Relaxed structures: ZrTa3Si4Te4

Biaxial strain was applied to ZrTa3Si4Te4 in the (001) plane. Positive strain is tensile. The atoms and the rest of the lattice relaxed, so that the only stress is the imposed one.

ZrTa3Si4Te4 (I4mm), relaxed in r2SCAN+D3(BJ)-ATM+SOC:
{"group": "I4mm", "cell": {"a": 5.026, "c": 20.376}, "sites": [["Si", "8c", 0.2488, 0.2488, 0.7484], ["Ta", "2a", 0, 0, 0.8448], ["Ta", "4b", 0, 0.5, 0.1531], ["Te", "2a", 0, 0, 0.083], ["Te", "2a", 0, 0, 0.583], ["Te", "4b", 0, 0.5, 0.4193], ["Zr", "2a", 0, 0, 0.3509]]}

ZrTa3Si4Te4 (I4mm), relaxed in HSE06+D3(BJ):
{"group": "I4mm", "cell": {"a": 4.953, "c": 19.287}, "sites": [["Si", "8c", 0.2492, 0.2492, 0.2485], ["Ta", "2a", 0, 0, 0.3499], ["Ta", "4b", 0, 0.5, 0.148], ["Te", "2a", 0, 0, 0.0758], ["Te", "2a", 0, 0, 0.5753], ["Te", "4b", 0, 0.5, 0.4266], ["Zr", "2a", 0, 0, 0.8559]]}

ZrTa3Si4Te4 (I4mm), -1.2% biaxial strain in the (001) plane, relaxed in r2SCAN+D3(BJ):
{"group": "I4mm", "cell": {"a": 4.959, "c": 20.388}, "sites": [["Si", "8c", 0.2491, 0.2491, 0.2484], ["Ta", "2a", 0, 0, 0.3454], ["Ta", "4b", 0, 0.5, 0.1525], ["Te", "2a", 0, 0, 0.0815], ["Te", "2a", 0, 0, 0.5814], ["Te", "4b", 0, 0.5, 0.421], ["Zr", "2a", 0, 0, 0.8512]]}

ZrTa3Si4Te4 (I4mm), -1.2% biaxial strain in the (001) plane, relaxed in rVV10:
{"group": "I4mm", "cell": {"a": 5.025, "c": 20.718}, "sites": [["Si", "8c", 0.2492, 0.2492, 0.2485], ["Ta", "2a", 0, 0, 0.3449], ["Ta", "4b", 0, 0.5, 0.1531], ["Te", "2a", 0, 0, 0.081], ["Te", "2a", 0, 0, 0.581], ["Te", "4b", 0, 0.5, 0.4212], ["Zr", "2a", 0, 0, 0.8506]]}

ZrTa3Si4Te4 (I4mm), -1.2% biaxial strain in the (001) plane, relaxed in r2SCAN+D3(BJ)-ATM+SOC:
{"group": "I4mm", "cell": {"a": 4.966, "c": 20.552}, "sites": [["Si", "8c", 0.249, 0.249, 0.7484], ["Ta", "2a", 0, 0, 0.8446], ["Ta", "4b", 0, 0.5, 0.1533], ["Te", "2a", 0, 0, 0.0827], ["Te", "2a", 0, 0, 0.5827], ["Te", "4b", 0, 0.5, 0.4198], ["Zr", "2a", 0, 0, 0.3504]]}

ZrTa3Si4Te4 (I4mm), +1.2% biaxial strain in the (001) plane, relaxed in r2SCAN+D3(BJ):
{"group": "I4mm", "cell": {"a": 5.08, "c": 20.017}, "sites": [["Si", "8c", 0.2487, 0.2487, 0.2484], ["Ta", "2a", 0, 0, 0.3458], ["Ta", "4b", 0, 0.5, 0.1519], ["Te", "2a", 0, 0, 0.0821], ["Te", "2a", 0, 0, 0.5821], ["Te", "4b", 0, 0.5, 0.4201], ["Zr", "2a", 0, 0, 0.8522]]}

ZrTa3Si4Te4 (I4mm), +1.2% biaxial strain in the (001) plane, relaxed in rVV10:
{"group": "I4mm", "cell": {"a": 5.147, "c": 20.335}, "sites": [["Si", "8c", 0.2488, 0.2488, 0.2485], ["Ta", "2a", 0, 0, 0.3453], ["Ta", "4b", 0, 0.5, 0.1525], ["Te", "2a", 0, 0, 0.0816], ["Te", "2a", 0, 0, 0.5816], ["Te", "4b", 0, 0.5, 0.4205], ["Zr", "2a", 0, 0, 0.8516]]}

ZrTa3Si4Te4 (I4mm), +1.2% biaxial strain in the (001) plane, relaxed in r2SCAN+D3(BJ)-ATM+SOC:
{"group": "I4mm", "cell": {"a": 5.086, "c": 20.197}, "sites": [["Si", "8c", 0.2486, 0.2486, 0.7484], ["Ta", "2a", 0, 0, 0.845], ["Ta", "4b", 0, 0.5, 0.1528], ["Te", "2a", 0, 0, 0.0834], ["Te", "2a", 0, 0, 0.5833], ["Te", "4b", 0, 0.5, 0.4189], ["Zr", "2a", 0, 0, 0.3514]]}

ZrTa3Si4Te4 (I4mm), +2.4% biaxial strain in the (001) plane, relaxed in r2SCAN+D3(BJ):
{"group": "I4mm", "cell": {"a": 5.14, "c": 19.822}, "sites": [["Si", "8c", 0.2484, 0.2484, 0.2484], ["Ta", "2a", 0, 0, 0.3461], ["Ta", "4b", 0, 0.5, 0.1516], ["Te", "2a", 0, 0, 0.0823], ["Te", "2a", 0, 0, 0.5823], ["Te", "4b", 0, 0.5, 0.4198], ["Zr", "2a", 0, 0, 0.8528]]}

ZrTa3Si4Te4 (I4mm), +2.4% biaxial strain in the (001) plane, relaxed in rVV10:
{"group": "I4mm", "cell": {"a": 5.208, "c": 20.134}, "sites": [["Si", "8c", 0.2485, 0.2485, 0.7485], ["Ta", "2a", 0, 0, 0.8456], ["Ta", "4b", 0, 0.5, 0.1521], ["Te", "2a", 0, 0, 0.0817], ["Te", "2a", 0, 0, 0.5817], ["Te", "4b", 0, 0.5, 0.4203], ["Zr", "2a", 0, 0, 0.3522]]}

ZrTa3Si4Te4 (I4mm), +2.4% biaxial strain in the (001) plane, relaxed in r2SCAN+D3(BJ)-ATM+SOC:
{"group": "I4mm", "cell": {"a": 5.146, "c": 19.998}, "sites": [["Si", "8c", 0.2483, 0.2483, 0.7484], ["Ta", "2a", 0, 0, 0.8452], ["Ta", "4b", 0, 0.5, 0.1525], ["Te", "2a", 0, 0, 0.0836], ["Te", "2a", 0, 0, 0.5835], ["Te", "4b", 0, 0.5, 0.4186], ["Zr", "2a", 0, 0, 0.352]]}

ZrTa3Si4Te4 (I4mm), +2.4% biaxial strain in the (001) plane, relaxed in HSE06+D3(BJ):
{"group": "I4mm", "cell": {"a": 5.071, "c": 18.781}, "sites": [["Si", "8c", 0.2488, 0.2488, 0.2485], ["Ta", "2a", 0, 0, 0.351], ["Ta", "4b", 0, 0.5, 0.1466], ["Te", "2a", 0, 0, 0.0756], ["Te", "2a", 0, 0, 0.5753], ["Te", "4b", 0, 0.5, 0.4265], ["Zr", "2a", 0, 0, 0.8578]]}

ZrTa3Si4Te4 (I4mm), +2.4% biaxial strain in the (001) plane, other dimensions held, relaxed in r2SCAN+D3(BJ):
{"group": "I4mm", "cell": {"a": 5.14, "c": 20.209}, "sites": [["Si", "8c", 0.2484, 0.2484, 0.2484], ["Ta", "2a", 0, 0, 0.3444], ["Ta", "4b", 0, 0.5, 0.1532], ["Te", "2a", 0, 0, 0.0847], ["Te", "2a", 0, 0, 0.5848], ["Te", "4b", 0, 0.5, 0.4174], ["Zr", "2a", 0, 0, 0.851]]}

ZrTa3Si4Te4 (I4mm), +2.4% biaxial strain in the (001) plane, other dimensions held, relaxed in rVV10:
{"group": "I4mm", "cell": {"a": 5.208, "c": 20.528}, "sites": [["Si", "8c", 0.2485, 0.2485, 0.7485], ["Ta", "2a", 0, 0, 0.844], ["Ta", "4b", 0, 0.5, 0.1538], ["Te", "2a", 0, 0, 0.0842], ["Te", "2a", 0, 0, 0.5841], ["Te", "4b", 0, 0.5, 0.4179], ["Zr", "2a", 0, 0, 0.3504]]}

ZrTa3Si4Te4 (I4mm), +2.4% biaxial strain in the (001) plane, other dimensions held, relaxed in r2SCAN+D3(BJ)-ATM+SOC:
{"group": "I4mm", "cell": {"a": 5.146, "c": 20.378}, "sites": [["Si", "8c", 0.2483, 0.2483, 0.7484], ["Ta", "2a", 0, 0, 0.8436], ["Ta", "4b", 0, 0.5, 0.1541], ["Te", "2a", 0, 0, 0.0861], ["Te", "2a", 0, 0, 0.5859], ["Te", "4b", 0, 0.5, 0.4161], ["Zr", "2a", 0, 0, 0.3503]]}
